Relaxed structures: NiAg2Cu5

One point defect at a time was put into NiAg2Cu5: Ni vacancy; C interstitial. The perfect cell has 32 atoms. Its lattice was held, and the atoms relaxed.

NiAg2Cu5 (Pmmm), relaxed in r2SCAN+rVV10:
{"group": "Pmmm", "cell": {"a": 2.668, "b": 5.282, "c": 7.182}, "sites": [["Ag", "1c", 0, 0, 0.5], ["Ag", "1e", 0, 0.5, 0], ["Cu", "1g", 0, 0.5, 0.5], ["Cu", "4v", 0.5, 0.2456, 0.2459], ["Ni", "1a", 0, 0, 0]]}

A neutral Ni vacancy in NiAg2Cu5 (Pmmm), 32-atom cell, relaxed in r2SCAN:
{"group": "Fmmm", "cell": {"a": 10.612, "b": 10.722, "c": 14.428}, "sites": [["Ag", "8c", 0, 0.25, 0.25], ["Ag", "8e", 0.25, 0.25, 0], ["Ag", "8g", 0.2416, 0, 0], ["Ag", "8i", 0, 0, 0.2483], ["Cu", "8d", 0.25, 0, 0.25], ["Cu", "8f", 0.25, 0.25, 0.25], ["Cu", "32p", 0.1227, 0.1281, 0.1235], ["Cu", "32p", 0.1238, 0.1227, 0.3773], ["Ni", "4b", 0, 0, 0.5], ["Ni", "8h", 0, 0.2417, 0.5]]}

A neutral Ni vacancy in NiAg2Cu5 (Pmmm), 32-atom cell, relaxed in PBEsol:
{"group": "Fmmm", "cell": {"a": 10.538, "b": 10.647, "c": 14.386}, "sites": [["Ag", "8c", 0, 0.25, 0.25], ["Ag", "8e", 0.25, 0.25, 0], ["Ag", "8g", 0.2423, 0, 0], ["Ag", "8i", 0, 0, 0.2487], ["Cu", "8d", 0.25, 0, 0.25], ["Cu", "8f", 0.25, 0.25, 0.25], ["Cu", "32p", 0.1225, 0.1274, 0.1234], ["Cu", "32p", 0.124, 0.1231, 0.3772], ["Ni", "4b", 0, 0, 0.5], ["Ni", "8h", 0, 0.2426, 0.5]]}

A neutral Ni vacancy in NiAg2Cu5 (Pmmm), 32-atom cell, relaxed in r2SCAN+rVV10:
{"group": "Fmmm", "cell": {"a": 10.564, "b": 10.673, "c": 14.364}, "sites": [["Ag", "8c", 0, 0.25, 0.25], ["Ag", "8e", 0.25, 0.25, 0], ["Ag", "8g", 0.2416, 0, 0], ["Ag", "8i", 0, 0, 0.2486], ["Cu", "8d", 0.25, 0, 0.25], ["Cu", "8f", 0.25, 0.25, 0.25], ["Cu", "32p", 0.1224, 0.1277, 0.1234], ["Cu", "32p", 0.124, 0.1229, 0.3773], ["Ni", "4b", 0, 0, 0.5], ["Ni", "8h", 0, 0.2424, 0.5]]}

A neutral C interstitial in NiAg2Cu5 (Pmmm), 32-atom cell, relaxed in r2SCAN:
{"group": "Fmmm", "cell": {"a": 10.612, "b": 10.722, "c": 14.428}, "sites": [["Ag", "16m", 0, 0.1243, 0.2464], ["Ag", "16o", 0.2466, 0.1265, 0.5], ["C", "4a", 0, 0, 0], ["Cu", "16k", 0.25, 0.1214, 0.25], ["Cu", "16n", 0.121, 0, 0.1177], ["Cu", "16n", 0.1232, 0, 0.3745], ["Cu", "32p", 0.126, 0.2443, 0.3729], ["Ni", "8h", 0, 0.1144, 0.5], ["Ni", "8h", 0, 0.1616, 0]]}

A neutral C interstitial in NiAg2Cu5 (Pmmm), 32-atom cell, relaxed in PBEsol:
{"group": "Fmmm", "cell": {"a": 10.538, "b": 10.647, "c": 14.386}, "sites": [["Ag", "16m", 0, 0.1243, 0.2464], ["Ag", "16o", 0.2468, 0.1265, 0.5], ["C", "4a", 0, 0, 0], ["Cu", "16k", 0.25, 0.1213, 0.25], ["Cu", "16n", 0.1203, 0, 0.1172], ["Cu", "16n", 0.1235, 0, 0.3744], ["Cu", "32p", 0.1262, 0.2443, 0.3727], ["Ni", "8h", 0, 0.1141, 0.5], ["Ni", "8h", 0, 0.1626, 0]]}

A neutral C interstitial in NiAg2Cu5 (Pmmm), 32-atom cell, relaxed in r2SCAN+rVV10:
{"group": "Fmmm", "cell": {"a": 10.564, "b": 10.673, "c": 14.364}, "sites": [["Ag", "16m", 0, 0.1244, 0.2464], ["Ag", "16o", 0.2468, 0.1265, 0.5], ["C", "4a", 0, 0, 0], ["Cu", "16k", 0.25, 0.1214, 0.25], ["Cu", "16n", 0.1212, 0, 0.118], ["Cu", "16n", 0.1233, 0, 0.3745], ["Cu", "32p", 0.1262, 0.2443, 0.3728], ["Ni", "8h", 0, 0.1143, 0.5], ["Ni", "8h", 0, 0.1622, 0]]}
